Relaxed structures: HfZrNb2Sn2

Films of HfZrNb2Sn2 with (100) faces were cut to different thicknesses. Each has the bulk's composition, and bare surfaces. The in-plane lattice was held at the bulk's, and all atoms relaxed.

HfZrNb2Sn2 (I4mm), relaxed in PBEsol:
{"group": "I4mm", "cell": {"a": 4.006, "c": 15.313}, "sites": [["Hf", "2a", 0, 0, 0.0009], ["Nb", "4b", 0, 0.5, 0.3296], ["Sn", "2a", 0, 0, 0.1914], ["Sn", "2a", 0, 0, 0.4666], ["Zr", "2a", 0, 0, 0.6562]]}

The (100) surface of HfZrNb2Sn2 (I4mm), 4.0 Å film, relaxed in r2SCAN:
12
Lattice="15.4321 0 0 0 4.046 0 0 0 15.003" pbc="T T F"
Sn 15.051 2.023 6.056
Sn 10.51 2.023 6.158
Nb 12.782 0 6.335
Zr 2.672 2.023 6.78
Nb 5.109 0 6.869
Hf 7.492 2.023 6.901
Hf 15.208 0 8.102
Nb 12.825 2.023 8.134
Zr 10.388 0 8.223
Nb 5.066 2.023 8.668
Sn 2.794 0 8.845
Sn 7.334 0 8.947

The (100) surface of HfZrNb2Sn2 (I4mm), 4.0 Å film, relaxed in PBEsol:
12
Lattice="15.3133 0 0 0 4.0059 0 0 0 15.003" pbc="T T F"
Sn 14.943 2.003 6.038
Sn 10.433 2.003 6.117
Nb 12.688 0 6.288
Zr 2.698 2.003 6.808
Nb 5.056 0 6.904
Hf 7.384 2.003 6.905
Hf 15.041 0 8.098
Nb 12.713 2.003 8.099
Zr 10.355 0 8.195
Nb 5.032 2.003 8.715
Sn 2.776 0 8.886
Sn 7.287 0 8.965

The (100) surface of HfZrNb2Sn2 (I4mm), 6.0 Å film, relaxed in r2SCAN:
18
Lattice="15.4321 0 0 0 4.046 0 0 0 17.006" pbc="T T F"
Sn 10.606 2.023 6.322
Sn 14.997 2.023 6.327
Nb 5.103 0 6.539
Zr 2.673 2.023 6.498
Hf 7.412 2.023 6.492
Nb 12.811 0 6.762
Sn 2.897 0 8.503
Sn 7.262 0 8.503
Zr 10.185 0 8.503
Hf 15.407 0 8.503
Nb 5.082 2.023 8.503
Nb 12.809 2.023 8.503
Nb 12.811 0 10.244
Nb 5.103 0 10.467
Zr 2.673 2.023 10.508
Hf 7.412 2.023 10.514
Sn 10.606 2.023 10.684
Sn 14.997 2.023 10.679

The (100) surface of HfZrNb2Sn2 (I4mm), 6.0 Å film, relaxed in PBEsol:
18
Lattice="15.3133 0 0 0 4.0059 0 0 0 17.006" pbc="T T F"
Sn 10.522 2.003 6.333
Sn 14.889 2.003 6.336
Zr 2.684 2.003 6.504
Hf 7.323 2.003 6.489
Nb 5.056 0 6.569
Nb 12.712 0 6.782
Sn 2.865 0 8.503
Sn 7.22 0 8.503
Zr 10.111 0 8.503
Hf 15.288 0 8.503
Nb 5.042 2.003 8.503
Nb 12.711 2.003 8.503
Nb 12.712 0 10.224
Nb 5.056 0 10.437
Zr 2.684 2.003 10.502
Hf 7.323 2.003 10.517
Sn 10.522 2.003 10.673
Sn 14.889 2.003 10.67

The (100) surface of HfZrNb2Sn2 (I4mm), 8.0 Å film, relaxed in r2SCAN:
24
Lattice="15.4321 0 0 0 4.046 0 0 0 19.009" pbc="T T F"
Sn 10.619 2.023 6.067
Sn 14.971 2.023 6.064
Nb 12.799 0 6.376
Zr 2.603 2.023 6.708
Nb 5.108 0 6.814
Hf 7.515 2.023 6.761
Hf 0.024 0 8.199
Zr 10.12 0 8.236
Nb 12.794 2.023 8.222
Sn 2.925 0 8.742
Sn 7.233 0 8.791
Nb 5.089 2.023 8.772
Nb 12.805 0 10.237
Sn 14.95 2.023 10.218
Sn 10.641 2.023 10.267
Nb 5.078 0 10.787
Zr 2.404 2.023 10.773
Hf 7.74 2.023 10.81
Hf 15.231 0 12.248
Nb 12.824 2.023 12.195
Zr 10.319 0 12.301
Nb 5.083 2.023 12.633
Sn 2.903 0 12.942
Sn 7.255 0 12.945

The (100) surface of HfZrNb2Sn2 (I4mm), 8.0 Å film, relaxed in PBEsol:
24
Lattice="15.3133 0 0 0 4.0059 0 0 0 19.009" pbc="T T F"
Sn 10.542 2.003 6.049
Sn 14.857 2.003 6.043
Nb 12.701 0 6.365
Zr 2.591 2.003 6.78
Hf 7.446 2.003 6.818
Nb 5.066 0 6.888
Hf 0.036 0 8.162
Zr 10.03 0 8.193
Nb 12.695 2.003 8.202
Sn 2.896 0 8.804
Sn 7.184 0 8.846
Nb 5.048 2.003 8.823
Nb 12.705 0 10.186
Sn 10.553 2.003 10.205
Sn 14.841 2.003 10.163
Nb 5.039 0 10.807
Zr 2.373 2.003 10.816
Hf 7.693 2.003 10.847
Nb 12.723 2.003 12.121
Zr 10.248 0 12.229
Hf 15.102 0 12.191
Nb 5.044 2.003 12.644
Sn 2.885 0 12.96
Sn 7.2 0 12.966
